Relaxed structures: Mg2AlB6

One point defect at a time was put into Mg2AlB6: B vacancy (site 1 of 2); N interstitial. The perfect cell has 36 atoms. Its lattice was held, and the atoms relaxed.

Mg2AlB6 (P6/mmm), relaxed in PBEsol (VASP):
{"group": "P6/mmm", "cell": {"a": 3.04, "c": 10.214}, "sites": [["Al", "1a", 0, 0, 0], ["B", "2d", "1/3", "2/3", 0.5], ["B", "4h", "1/3", "2/3", 0.1537], ["Mg", "2e", 0, 0, 0.3311]]}

A neutral B vacancy (site 1 of 2) in Mg2AlB6 (P6/mmm), 36-atom cell, relaxed in PBEsol (VASP):
{"group": "P3m1", "cell": {"a": 6.08, "c": 10.214}, "sites": [["Al", "1c", "2/3", "1/3", 0.009], ["Al", "3d", 0.1626, 0.3253, 0.999], ["B", "1a", 0, 0, 0.1546], ["B", "1a", 0, 0, 0.5013], ["B", "1b", "1/3", "2/3", 0.1536], ["B", "1b", "1/3", "2/3", 0.4991], ["B", "1b", "1/3", "2/3", 0.8455], ["B", "3d", 0.0009, 0.5005, 0.153], ["B", "3d", 0.0045, 0.5022, 0.844], ["B", "3d", 0.3335, 0.1667, 0.1552], ["B", "3d", 0.3337, 0.1668, 0.4994], ["B", "3d", 0.3548, 0.1774, 0.848], ["B", "3d", 0.5001, 0.0002, 0.4999], ["Mg", "1c", "2/3", "1/3", 0.3316], ["Mg", "1c", "2/3", "1/3", 0.6652], ["Mg", "3d", 0.1659, 0.3318, 0.6687], ["Mg", "3d", 0.1668, 0.3336, 0.3308]]}

A neutral N interstitial in Mg2AlB6 (P6/mmm), 36-atom cell, relaxed in PBEsol (VASP):
37
Lattice="6.0802 0 0 -3.0401 5.2656 0 0 0 10.2136" pbc="T T T"
Al 1.569 2.634 0.043
Al -3.007 5.239 0.043
Al -1.472 2.616 0.084
Al 0.101 5.218 0.055
B 1.548 0.873 1.591
B 4.589 0.872 1.599
B 3.06 1.748 1.583
B 0.025 1.752 1.585
B 0.029 3.504 1.599
B 3.07 3.504 1.596
B -1.494 4.39 1.583
B 1.548 4.383 1.593
Mg 6.065 0.02 3.349
Mg 1.504 2.653 3.349
Mg 3.024 0.02 3.351
Mg 4.541 2.655 3.351
B 1.485 0.909 4.987
B 4.515 0.921 5.047
B -0.059 1.8 5.005
B 2.99 1.791 5.038
B -0.051 3.544 5.047
B 3.011 3.538 5.024
B -1.567 4.43 5.038
B 1.455 4.437 5.029
Mg 1.506 2.809 6.656
Mg 2.89 5.206 6.656
Mg 2.902 0.091 6.813
Mg 4.534 2.659 6.806
N 1.073 1.146 7.558
B 0.081 1.719 8.577
B 4.608 0.854 8.68
B 0.054 3.498 8.68
B 3.091 3.492 8.663
B 1.569 4.371 8.658
B 3.171 1.759 8.796
B -1.448 4.289 8.796
B 1.656 0.81 8.856
